Cs2AgCuBr6 (I4/mmm)

The starting structure is a calculated one from the Open Quantum Materials Database.

r2SCAN: meta-GGA DFT (VASP), gave the structure
MN12-SX: hybrid DFT (VASP), at the r2SCAN geometry
PBEsol: plane-wave DFT (VASP), relaxed for itself
PET-MAD-S 1.6+D3(BJ): machine-learned potential, relaxed for itself

Computing times, on virtual CPUs of a shared AMD EPYC server
Method | k-points | One run
r2SCAN (VASP) | 5×5×5 | not given
r2SCAN (GPAW) | 5×5×5 | 22 min on 8 CPUs
PBEsol (VASP) | 5×5×5 | not given
M11-L (VASP) | 5×5×5 | not given
HSE06 (Quantum ESPRESSO) | 3×3×3 | not given
MN12-SX (VASP) | 3×3×3 | not given
PET-MAD-S 1.6+D3(BJ) | n/a | under 1 s on 1 CPU
One run is the wall time to compute the 10-atom cell from scratch, at fixed geometry with those k-points, plus any analysis of its bands, orbitals and charges, which differs between methods.

The formation energy's elemental references include the Br2 molecule. MN12-SX is a screened hybrid meta-GGA of the Minnesota family, fitted to molecules and solids.

data_Cs2AgCuBr6
_symmetry_space_group_name_H-M 'I4/mmm'
_symmetry_Int_Tables_number 139
_cell_length_a 7.501
_cell_length_b 7.501
_cell_length_c 11.389
_cell_angle_alpha 90
_cell_angle_beta 90
_cell_angle_gamma 90
loop_
_atom_site_label
_atom_site_fract_x
_atom_site_fract_y
_atom_site_fract_z
Cu1 0 0 0.5
Br1 0 0 0.2223
Br2 0.2749 0.2749 0
Ag1 0 0 0
Cs1 0 0.5 0.25

Cu has 6 Br at 2.39 to 3.16 Å; Ag has 6 Br at 2.53 to 2.92 Å.

At 0 K, PBEsol finds no imaginary vibration at the zone centre.

Band gap (eV): r2SCAN gives 0.09, MN12-SX gives 0.47, PBEsol gives 0.00
Formation energy (eV/atom): r2SCAN gives −1.222, PBEsol gives −1.076, PET-MAD-S 1.6+D3(BJ) gives −1.279
Volume per atom (Å³): r2SCAN gives 32.04, PBEsol gives 30.25, PET-MAD-S 1.6+D3(BJ) gives 30.72
Bulk modulus (GPa): PBEsol gives 17, PET-MAD-S 1.6+D3(BJ) gives 21
Shear modulus (GPa): PBEsol gives 9, PET-MAD-S 1.6+D3(BJ) gives 13
Debye temperature from elasticity (K): PBEsol gives 139, PET-MAD-S 1.6+D3(BJ) gives 169
Highest TO phonon at Γ (cm⁻¹): PBEsol gives 249, PET-MAD-S 1.6+D3(BJ) gives 247